Relaxed structures: Pb2SSe

The amount of As in Pb2SSe was varied, by putting it in place of one Se atom in cells of 32 and 16 atoms. In each cell the atoms and the lattice relaxed.

Pb2SSe (Pm), relaxed in PBE (Quantum ESPRESSO):
{"group": "Pm", "cell": {"a": 4.346, "b": 4.321, "c": 6.134, "beta": 90.41}, "sites": [["Pb", "1a", 0.9795, 0, 0.021], ["Pb", "1b", 0.4562, 0.5, 0.5075], ["S", "1b", 0.4372, 0.5, 0.0339], ["Se", "1a", 0.9495, 0, 0.5264]]}

As substituting for Se in Pb2SSe (Pm), 12.5% As, relaxed in PBE (Quantum ESPRESSO):
32
Lattice="-0.0174 8.6213 6.1128 -0.0174 -8.6213 6.1128 8.6418 0 6.0929" pbc="T T T"
Pb 2 -2.119 3.11
Pb 2 2.119 3.11
As 4.108 0 3.201
Pb 4.207 -4.31 6.233
Pb 4.216 0 6.187
Pb 8.538 0 6.222
Pb 4.207 4.31 6.233
S 1.887 -6.462 6.299
S 1.886 -2.16 6.308
S 6.22 -2.155 6.298
S 1.886 2.16 6.308
S 6.22 2.155 6.298
S 1.887 6.462 6.299
Pb 6.239 -6.502 9.213
Pb 1.941 -2.158 9.228
Pb 6.278 -2.157 9.218
Pb 1.941 2.158 9.228
Pb 6.278 2.157 9.218
Pb 6.239 6.502 9.213
Se 4.086 -4.305 9.315
Se 8.416 -4.31 9.308
Se 4.085 0 9.317
Se 8.413 0 9.305
Se 4.086 4.305 9.315
Se 8.416 4.31 9.308
Pb 8.522 -4.312 12.338
Pb 8.523 0 12.336
Pb 8.522 4.312 12.338
S 6.202 -2.155 12.402
Pb 4.199 0 12.395
S 6.202 2.155 12.402
Se 8.403 0 15.418

As substituting for Se in Pb2SSe (Pm), 25% As, spin-polarized, relaxed in PBE (Quantum ESPRESSO):
16
Lattice="0 -8.6042 0 -4.3083 -4.3021 -6.0732 8.6254 0 -0.0015" pbc="T T T"
Pb 4.176 -8.604 -5.98
S -2.387 -10.767 -5.92
S 1.926 -10.743 -5.921
Pb -0.116 -8.604 -5.94
S 1.926 -6.465 -5.921
S -2.387 -6.441 -5.92
Pb -0.136 -4.302 -5.902
Pb 4.197 -4.302 -5.94
Se -0.206 -8.604 -2.895
Se 4.106 -8.604 -2.895
Pb 1.93 -6.419 -2.927
Pb 6.312 -6.419 -2.927
As -0.203 -4.302 -2.896
Se 4.107 -4.302 -2.896
Pb 1.93 -2.185 -2.927
Pb 6.312 -2.185 -2.927
